Relaxed structures: Cd2Zn3O5

In Cd2Zn3O5, every Cd atom was replaced by Mg or Ge. Each began in the structure of Cd2Zn3O5, and the atoms and the lattice relaxed within its symmetry.

Cd2Zn3O5 (Cm), relaxed in BEEF-vdW (VASP):
{"group": "Cm", "cell": {"a": 11.468, "b": 3.41, "c": 8.425, "beta": 119.89}, "sites": [["Cd", "2a", 0.1042, 0.5, 0.4136], ["Cd", "2a", 0.489, 0.5, 0.9788], ["O", "2a", 0.001, 0, 0.7202], ["O", "2a", 0.1083, 0.5, 0.1535], ["O", "2a", 0.2271, 0, 0.5902], ["O", "2a", 0.2841, 0.5, 0.9522], ["O", "2a", 0.3868, 0, 0.3408], ["Zn", "2a", 0.1999, 0, 0.8091], ["Zn", "2a", 0.2966, 0.5, 0.2002], ["Zn", "2a", 0.4031, 0, 0.5913]]}

Cd2Zn3O5 (Cm), relaxed in r2SCAN+rVV10 (our DFT code):
{"group": "Cm", "cell": {"a": 11.209, "b": 3.325, "c": 8.218, "beta": 120.33}, "sites": [["Cd", "2a", 0.1044, 0.5, 0.4148], ["Cd", "2a", 0.487, 0.5, 0.9747], ["O", "2a", 0.0015, 0, 0.7184], ["O", "2a", 0.1072, 0.5, 0.1533], ["O", "2a", 0.2293, 0, 0.5933], ["O", "2a", 0.2841, 0.5, 0.9535], ["O", "2a", 0.3868, 0, 0.34], ["Zn", "2a", 0.2007, 0, 0.811], ["Zn", "2a", 0.296, 0.5, 0.2008], ["Zn", "2a", 0.4031, 0, 0.5901]]}

Cd2Zn3O5 (Cm), relaxed in r2SCAN0 (our DFT code):
{"group": "Cm", "cell": {"a": 11.174, "b": 3.322, "c": 8.201, "beta": 120.17}, "sites": [["Cd", "2a", 0.1046, 0.5, 0.4145], ["Cd", "2a", 0.4881, 0.5, 0.9768], ["O", "2a", 0.0011, 0, 0.7199], ["O", "2a", 0.107, 0.5, 0.1532], ["O", "2a", 0.2277, 0, 0.591], ["O", "2a", 0.2846, 0.5, 0.9528], ["O", "2a", 0.3874, 0, 0.3406], ["Zn", "2a", 0.2003, 0, 0.8101], ["Zn", "2a", 0.2961, 0.5, 0.2005], ["Zn", "2a", 0.4031, 0, 0.5906]]}

Mg2Zn3O5 (Cm), relaxed in HSE06 (our DFT code):
{"group": "Cm", "cell": {"a": 10.688, "b": 3.235, "c": 7.905, "beta": 119.58}, "sites": [["Mg", "2a", 0.0013, 0, 0.0007], ["Mg", "2a", 0.1015, 0.5, 0.4018], ["O", "2a", 0.0979, 0.5, 0.1501], ["O", "2a", 0.1988, 0, 0.5481], ["O", "2a", 0.3014, 0.5, 0.9504], ["O", "2a", 0.4011, 0, 0.3496], ["O", "2a", 0.4999, 0.5, 0.7512], ["Zn", "2a", 0.2003, 0, 0.7996], ["Zn", "2a", 0.298, 0.5, 0.1993], ["Zn", "2a", 0.3999, 0, 0.5992]]}

Mg2Zn3O5 (Cm), relaxed in BEEF-vdW (VASP):
{"group": "Cm", "cell": {"a": 10.852, "b": 3.289, "c": 8.028, "beta": 119.61}, "sites": [["Mg", "2a", 0.0018, 0, 0.0015], ["Mg", "2a", 0.1015, 0.5, 0.4016], ["O", "2a", 0.0001, 0, 0.7527], ["O", "2a", 0.0969, 0.5, 0.1499], ["O", "2a", 0.1976, 0, 0.546], ["O", "2a", 0.3024, 0.5, 0.9505], ["O", "2a", 0.402, 0, 0.35], ["Zn", "2a", 0.2004, 0, 0.7991], ["Zn", "2a", 0.2976, 0.5, 0.1994], ["Zn", "2a", 0.3998, 0, 0.5993]]}

Mg2Zn3O5 (Cm), relaxed in r2SCAN+rVV10 (our DFT code):
{"group": "Cm", "cell": {"a": 10.635, "b": 3.222, "c": 7.867, "beta": 119.63}, "sites": [["Mg", "2a", 0.3982, 0, 0.5976], ["Mg", "2a", 0.4988, 0.5, 0.9997], ["O", "2a", 0.0002, 0, 0.2495], ["O", "2a", 0.0991, 0.5, 0.6507], ["O", "2a", 0.1989, 0, 0.0495], ["O", "2a", 0.3007, 0.5, 0.4512], ["O", "2a", 0.4022, 0, 0.8499], ["Zn", "2a", 0.1, 0.5, 0.4012], ["Zn", "2a", 0.2023, 0, 0.8007], ["Zn", "2a", 0.2997, 0.5, 0.2001]]}

Mg2Zn3O5 (Cm), relaxed in r2SCAN0 (our DFT code):
{"group": "Cm", "cell": {"a": 10.611, "b": 3.211, "c": 7.847, "beta": 119.58}, "sites": [["Mg", "2a", 0.0011, 0, 0.0005], ["Mg", "2a", 0.1014, 0.5, 0.4018], ["O", "2a", 0.0981, 0.5, 0.1501], ["O", "2a", 0.1991, 0, 0.5485], ["O", "2a", 0.3012, 0.5, 0.9504], ["O", "2a", 0.401, 0, 0.3496], ["O", "2a", 0.4999, 0.5, 0.7509], ["Zn", "2a", 0.2002, 0, 0.7998], ["Zn", "2a", 0.2981, 0.5, 0.1994], ["Zn", "2a", 0.3999, 0, 0.5991]]}

Ge2Zn3O5 (Cm), relaxed in PBEsol (our DFT code) (doubtful: two programs disagree under PBEsol):
{"group": "Cm", "cell": {"a": 11.961, "b": 3.165, "c": 9.023, "beta": 129.44}, "sites": [["Ge", "2a", 0.0221, 0, 0.0733], ["Ge", "2a", 0.1912, 0, 0.8032], ["O", "2a", 0.0255, 0, 0.2832], ["O", "2a", 0.1904, 0.5, 0.9296], ["O", "2a", 0.2959, 0.5, 0.6103], ["O", "2a", 0.3832, 0, 0.3742], ["O", "2a", 0.3941, 0, 0.964], ["Zn", "2a", 0.0872, 0.5, 0.4581], ["Zn", "2a", 0.3209, 0.5, 0.2089], ["Zn", "2a", 0.3395, 0, 0.5452]]}

Ge2Zn3O5 (Cm), relaxed in r2SCAN (our DFT code) (doubtful: two programs disagree under PBEsol):
{"group": "Cm", "cell": {"a": 12.191, "b": 3.157, "c": 9.088, "beta": 129.52}, "sites": [["Ge", "2a", 0.3058, 0.5, 0.1909], ["Ge", "2a", 0.4819, 0.5, 0.9267], ["O", "2a", 0.1076, 0.5, 0.0367], ["O", "2a", 0.1136, 0.5, 0.6227], ["O", "2a", 0.2097, 0, 0.4007], ["O", "2a", 0.3032, 0, 0.0646], ["O", "2a", 0.4773, 0.5, 0.7193], ["Zn", "2a", 0.1622, 0.5, 0.4591], ["Zn", "2a", 0.1755, 0, 0.7866], ["Zn", "2a", 0.4133, 0, 0.5426]]}

Ge2Zn3O5 (Cm), relaxed in BEEF-vdW (VASP):
{"group": "Cm", "cell": {"a": 12.6, "b": 3.257, "c": 9.251, "beta": 127.71}, "sites": [["Ge", "2a", 0.013, 0, 0.0653], ["Ge", "2a", 0.2006, 0, 0.8241], ["O", "2a", 0.0235, 0, 0.2798], ["O", "2a", 0.2045, 0.5, 0.9528], ["O", "2a", 0.2797, 0.5, 0.5838], ["O", "2a", 0.3897, 0, 0.38], ["O", "2a", 0.3919, 0, 0.9653], ["Zn", "2a", 0.0836, 0.5, 0.4455], ["Zn", "2a", 0.3301, 0, 0.5323], ["Zn", "2a", 0.3336, 0.5, 0.2212]]}

Ge2Zn3O5 (Cm), relaxed in r2SCAN+rVV10 (our DFT code):
{"group": "Cm", "cell": {"a": 11.889, "b": 3.157, "c": 9.025, "beta": 130.1}, "sites": [["Ge", "2a", 0.019, 0, 0.0706], ["Ge", "2a", 0.186, 0, 0.8], ["O", "2a", 0.026, 0, 0.2814], ["O", "2a", 0.1859, 0.5, 0.9248], ["O", "2a", 0.3018, 0.5, 0.6154], ["O", "2a", 0.3839, 0, 0.374], ["O", "2a", 0.3902, 0, 0.9636], ["Zn", "2a", 0.0898, 0.5, 0.4581], ["Zn", "2a", 0.3187, 0.5, 0.208], ["Zn", "2a", 0.3488, 0, 0.5539]]}

Ge2Zn3O5 (Cm), relaxed in r2SCAN0 (our DFT code):
{"group": "Cm", "cell": {"a": 12.257, "b": 3.133, "c": 9.049, "beta": 129.1}, "sites": [["Ge", "2a", 0.0168, 0, 0.0736], ["Ge", "2a", 0.1994, 0, 0.8143], ["O", "2a", 0.0202, 0, 0.2781], ["O", "2a", 0.2041, 0.5, 0.9404], ["O", "2a", 0.284, 0.5, 0.5919], ["O", "2a", 0.3867, 0, 0.379], ["O", "2a", 0.3939, 0, 0.9629], ["Zn", "2a", 0.084, 0.5, 0.4551], ["Zn", "2a", 0.3265, 0.5, 0.2167], ["Zn", "2a", 0.3345, 0, 0.538]]}

Mg2Zn3O5 (Cm), held on the lattice of Cd2Zn3O5, relaxed in HSE06 (our DFT code):
{"group": "Cm", "cell": {"a": 11.245, "b": 3.348, "c": 8.263, "beta": 119.94}, "sites": [["Mg", "2a", 0.0006, 0, 0.9996], ["Mg", "2a", 0.1014, 0.5, 0.4021], ["O", "2a", 0.0004, 0, 0.7505], ["O", "2a", 0.099, 0.5, 0.1505], ["O", "2a", 0.2002, 0, 0.55], ["O", "2a", 0.3011, 0.5, 0.9508], ["O", "2a", 0.4009, 0, 0.35], ["Zn", "2a", 0.1996, 0, 0.7995], ["Zn", "2a", 0.2973, 0.5, 0.1989], ["Zn", "2a", 0.3994, 0, 0.5982]]}

Mg2Zn3O5 (Cm), held on the lattice of Cd2Zn3O5, relaxed in PBEsol (our DFT code):
{"group": "Cm", "cell": {"a": 11.202, "b": 3.326, "c": 8.226, "beta": 119.95}, "sites": [["Mg", "2a", 0.0004, 0, 0.9985], ["Mg", "2a", 0.1021, 0.5, 0.4034], ["O", "2a", 0.0005, 0, 0.7486], ["O", "2a", 0.0994, 0.5, 0.1509], ["O", "2a", 0.2018, 0, 0.5525], ["O", "2a", 0.3004, 0.5, 0.9511], ["O", "2a", 0.4002, 0, 0.3495], ["Zn", "2a", 0.1994, 0, 0.7998], ["Zn", "2a", 0.2965, 0.5, 0.1986], ["Zn", "2a", 0.3993, 0, 0.5971]]}

Mg2Zn3O5 (Cm), held on the lattice of Cd2Zn3O5, relaxed in r2SCAN (our DFT code):
{"group": "Cm", "cell": {"a": 11.237, "b": 3.335, "c": 8.243, "beta": 120.17}, "sites": [["Mg", "2a", 0.3983, 0, 0.5973], ["Mg", "2a", 0.4995, 0.5, 0.001], ["O", "2a", 0.0992, 0.5, 0.6501], ["O", "2a", 0.1991, 0, 0.0489], ["O", "2a", 0.299, 0.5, 0.4488], ["O", "2a", 0.4008, 0, 0.8492], ["O", "2a", 0.4995, 0.5, 0.2502], ["Zn", "2a", 0.1007, 0.5, 0.4025], ["Zn", "2a", 0.2033, 0, 0.8014], ["Zn", "2a", 0.3007, 0.5, 0.2004]]}

Mg2Zn3O5 (Cm), held on the lattice of Cd2Zn3O5, relaxed in BEEF-vdW (VASP):
{"group": "Cm", "cell": {"a": 11.468, "b": 3.41, "c": 8.425, "beta": 119.89}, "sites": [["Mg", "2a", 0.0013, 0, 0.0005], ["Mg", "2a", 0.1014, 0.5, 0.4017], ["O", "2a", 0.0005, 0, 0.7524], ["O", "2a", 0.0978, 0.5, 0.1503], ["O", "2a", 0.1986, 0, 0.5474], ["O", "2a", 0.3024, 0.5, 0.9509], ["O", "2a", 0.4019, 0, 0.3505], ["Zn", "2a", 0.1999, 0, 0.799], ["Zn", "2a", 0.2969, 0.5, 0.1989], ["Zn", "2a", 0.3994, 0, 0.5985]]}

Mg2Zn3O5 (Cm), held on the lattice of Cd2Zn3O5, relaxed in r2SCAN+rVV10 (our DFT code):
{"group": "Cm", "cell": {"a": 11.208, "b": 3.324, "c": 8.218, "beta": 120.3}, "sites": [["Mg", "2a", 0.0004, 0, 0.9989], ["Mg", "2a", 0.1016, 0.5, 0.4026], ["O", "2a", 0.0006, 0, 0.7499], ["O", "2a", 0.0993, 0.5, 0.1508], ["O", "2a", 0.2011, 0, 0.5512], ["O", "2a", 0.301, 0.5, 0.9512], ["O", "2a", 0.401, 0, 0.35], ["Zn", "2a", 0.1992, 0, 0.7995], ["Zn", "2a", 0.2967, 0.5, 0.1985], ["Zn", "2a", 0.3992, 0, 0.5973]]}

Mg2Zn3O5 (Cm), held on the lattice of Cd2Zn3O5, relaxed in r2SCAN0 (our DFT code):
{"group": "Cm", "cell": {"a": 11.174, "b": 3.322, "c": 8.201, "beta": 120.17}, "sites": [["Mg", "2a", 0.0003, 0, 0.9991], ["Mg", "2a", 0.1014, 0.5, 0.4022], ["O", "2a", 0.0004, 0, 0.7499], ["O", "2a", 0.0994, 0.5, 0.1506], ["O", "2a", 0.2008, 0, 0.5509], ["O", "2a", 0.3008, 0.5, 0.9509], ["O", "2a", 0.4007, 0, 0.35], ["Zn", "2a", 0.1994, 0, 0.7996], ["Zn", "2a", 0.2972, 0.5, 0.1988], ["Zn", "2a", 0.3994, 0, 0.5979]]}
